Relaxed structures: SrZnO2

In SrZnO2, every Sr atom was replaced by Ca or Ba. Each began in the structure of SrZnO2, and the atoms and the lattice relaxed within its symmetry.

SrZnO2 (Pnma), relaxed in r2SCAN (our DFT code):
{"group": "Pnma", "cell": {"a": 5.818, "b": 3.337, "c": 11.331}, "sites": [["O", "4c", 0.0492, 0.25, 0.2582], ["O", "4c", 0.2381, 0.75, 0.0415], ["Sr", "4c", 0.1922, 0.25, 0.869], ["Zn", "4c", 0.2063, 0.75, 0.6311]]}

SrZnO2 (Pnma), relaxed in r2SCAN+D3(BJ) (our DFT code):
{"group": "Pnma", "cell": {"a": 5.785, "b": 3.324, "c": 11.28}, "sites": [["O", "4c", 0.0521, 0.25, 0.258], ["O", "4c", 0.24, 0.75, 0.0406], ["Sr", "4c", 0.1897, 0.25, 0.8686], ["Zn", "4c", 0.2026, 0.75, 0.6303]]}

SrZnO2 (Pnma), relaxed in PBEsol+D3(BJ) (SIESTA) (doubtful: this method may have relaxed the cell to another structure than the given one):
{"group": "Pnma", "cell": {"a": 5.644, "b": 3.332, "c": 10.835}, "sites": [["O", "4c", 0.1281, 0.25, 0.2531], ["O", "4c", 0.2181, 0.25, 0.5233], ["Sr", "4c", 0.1144, 0.25, 0.8586], ["Zn", "4c", 0.1015, 0.75, 0.6084]]}

CaZnO2 (Pnma), relaxed in r2SCAN+D3(BJ) (our DFT code):
{"group": "Pnma", "cell": {"a": 5.54, "b": 3.172, "c": 10.657}, "sites": [["Ca", "4c", 0.1212, 0.25, 0.8581], ["O", "4c", 0.1137, 0.25, 0.2544], ["O", "4c", 0.2443, 0.25, 0.5183], ["Zn", "4c", 0.1228, 0.75, 0.6102]]}

CaZnO2 (Pnma), relaxed in PBEsol+D3(BJ) (SIESTA):
{"group": "Pnma", "cell": {"a": 5.454, "b": 3.151, "c": 10.582}, "sites": [["Ca", "4c", 0.1061, 0.25, 0.8564], ["O", "4c", 0.1324, 0.25, 0.2513], ["O", "4c", 0.239, 0.25, 0.513], ["Zn", "4c", 0.1026, 0.75, 0.6063]]}

BaZnO2 (Cmcm), relaxed in r2SCAN (our DFT code):
{"group": "Cmcm", "cell": {"a": 3.478, "b": 11.986, "c": 5.945}, "sites": [["Ba", "4c", 0, 0.1272, 0.75], ["O", "4b", 0, 0.5, 0], ["O", "4c", 0, 0.191, 0.25], ["Zn", "4c", 0, 0.3927, 0.75]]}

BaZnO2 (Cmcm), relaxed in r2SCAN+D3(BJ) (our DFT code):
{"group": "Cmcm", "cell": {"a": 3.465, "b": 11.946, "c": 5.915}, "sites": [["Ba", "4c", 0, 0.1272, 0.75], ["O", "4b", 0, 0.5, 0], ["O", "4c", 0, 0.1915, 0.25], ["Zn", "4c", 0, 0.3923, 0.75]]}

BaZnO2 (Cmcm), held on the lattice of SrZnO2, relaxed in r2SCAN (our DFT code):
{"group": "Cmcm", "cell": {"a": 3.337, "b": 11.33, "c": 5.818}, "sites": [["Ba", "4c", 0, 0.1263, 0.75], ["O", "4b", 0, 0.5, 0], ["O", "4c", 0, 0.1956, 0.25], ["Zn", "4c", 0, 0.3896, 0.75]]}

BaZnO2 (Cmcm), held on the lattice of SrZnO2, relaxed in PBEsol (our DFT code):
{"group": "Cmcm", "cell": {"a": 3.317, "b": 11.253, "c": 5.793}, "sites": [["Ba", "4c", 0, 0.1254, 0.75], ["O", "4b", 0, 0.5, 0], ["O", "4c", 0, 0.198, 0.25], ["Zn", "4c", 0, 0.3884, 0.75]]}

BaZnO2 (Cmcm), held on the lattice of SrZnO2, relaxed in r2SCAN+D3(BJ) (our DFT code):
{"group": "Cmcm", "cell": {"a": 3.324, "b": 11.281, "c": 5.785}, "sites": [["Ba", "4c", 0, 0.1262, 0.75], ["O", "4b", 0, 0.5, 0], ["O", "4c", 0, 0.196, 0.25], ["Zn", "4c", 0, 0.3892, 0.75]]}
